Relaxed structures: BaCaAg2AsP

In BaCaAg2AsP, every Ag atom was replaced by Cu or In. Each began in the structure of BaCaAg2AsP, and the atoms and the lattice relaxed within its symmetry.

BaCaAg2AsP (C2/m), relaxed in HSE06:
{"group": "C2/m", "cell": {"a": 18.347, "b": 4.493, "c": 7.785, "beta": 115.08}, "sites": [["Ag", "4i", 0.106, 0.5, 0.9312], ["Ag", "4i", 0.1083, 0, 0.4506], ["As", "4i", 0.1155, 0.5, 0.2814], ["Ba", "4i", 0.2493, 0, 0.245], ["Ca", "2a", 0, 0, 0], ["Ca", "2d", 0, 0.5, 0.5], ["P", "4i", 0.1158, 0, 0.7839]]}

BaCaCu2AsP (C2/m), relaxed in PBEsol:
{"group": "C2/m", "cell": {"a": 18.361, "b": 4.121, "c": 7.155, "beta": 112.92}, "sites": [["As", "4i", 0.114, 0.5, 0.9476], ["Ba", "4i", 0.2497, 0, 0.2539], ["Ca", "2a", 0, 0, 0], ["Ca", "2d", 0, 0.5, 0.5], ["Cu", "4i", 0.1107, 0.5, 0.2873], ["Cu", "4i", 0.112, 0, 0.7671], ["P", "4i", 0.1127, 0, 0.4449]]}

BaCaCu2AsP (C2/m), relaxed in HSE06:
{"group": "C2/m", "cell": {"a": 18.427, "b": 4.218, "c": 7.312, "beta": 113.38}, "sites": [["As", "4i", 0.1146, 0.5, 0.2811], ["Ba", "4i", 0.2496, 0, 0.2458], ["Ca", "2a", 0, 0, 0], ["Ca", "2d", 0, 0.5, 0.5], ["Cu", "4i", 0.1096, 0.5, 0.9332], ["Cu", "4i", 0.1109, 0, 0.4549], ["P", "4i", 0.1136, 0, 0.7811]]}

BaCaIn2AsP (C2/m), relaxed in PBEsol:
{"group": "C2/m", "cell": {"a": 22.595, "b": 4.232, "c": 7.331, "beta": 108.81}, "sites": [["As", "4i", 0.0942, 0.5, 0.257], ["Ba", "4i", 0.226, 0, 0.2337], ["Ca", "2a", 0, 0, 0], ["Ca", "2d", 0, 0.5, 0.5], ["In", "4i", 0.1334, 0.5, 0.9185], ["In", "4i", 0.1408, 0, 0.521], ["P", "4i", 0.069, 0, 0.7403]]}

BaCaIn2AsP (C2/m), relaxed in HSE06:
{"group": "C2/m", "cell": {"a": 23.046, "b": 4.243, "c": 7.411, "beta": 108.1}, "sites": [["As", "4i", 0.0935, 0.5, 0.2555], ["Ba", "4i", 0.2263, 0, 0.2325], ["Ca", "2a", 0, 0, 0], ["Ca", "2d", 0, 0.5, 0.5], ["In", "4i", 0.1324, 0.5, 0.919], ["In", "4i", 0.1396, 0, 0.5154], ["P", "4i", 0.0703, 0, 0.7401]]}

BaCaIn2AsP (C2/m), held on the lattice of BaCaAg2AsP, relaxed in r2SCAN:
{"group": "C2/m", "cell": {"a": 18.339, "b": 4.481, "c": 7.765, "beta": 115.02}, "sites": [["As", "4i", 0.0902, 0, 0.7521], ["Ba", "4i", 0.2397, 0.5, 0.756], ["Ca", "2a", 0, 0, 0], ["Ca", "2d", 0, 0.5, 0.5], ["In", "4i", 0.1338, 0.5, 0.9912], ["In", "4i", 0.1406, 0, 0.4518], ["P", "4i", 0.075, 0.5, 0.2487]]}

BaCaIn2AsP (C2/m), held on the lattice of BaCaAg2AsP, relaxed in PBEsol:
{"group": "C2/m", "cell": {"a": 18.078, "b": 4.426, "c": 7.671, "beta": 115.08}, "sites": [["As", "4i", 0.0948, 0, 0.7537], ["Ba", "4i", 0.2387, 0.5, 0.7618], ["Ca", "2a", 0, 0, 0], ["Ca", "2d", 0, 0.5, 0.5], ["In", "4i", 0.1301, 0.5, 0.992], ["In", "4i", 0.1424, 0, 0.449], ["P", "4i", 0.0717, 0.5, 0.2493]]}

BaCaIn2AsP (C2/m), held on the lattice of BaCaAg2AsP, relaxed in HSE06:
{"group": "C2/m", "cell": {"a": 18.345, "b": 4.493, "c": 7.785, "beta": 115.07}, "sites": [["As", "4i", 0.0907, 0.5, 0.2531], ["Ba", "4i", 0.2388, 0, 0.2568], ["Ca", "2a", 0, 0, 0], ["Ca", "2d", 0, 0.5, 0.5], ["In", "4i", 0.134, 0, 0.4936], ["In", "4i", 0.1411, 0.5, 0.951], ["P", "4i", 0.0739, 0, 0.7481]]}
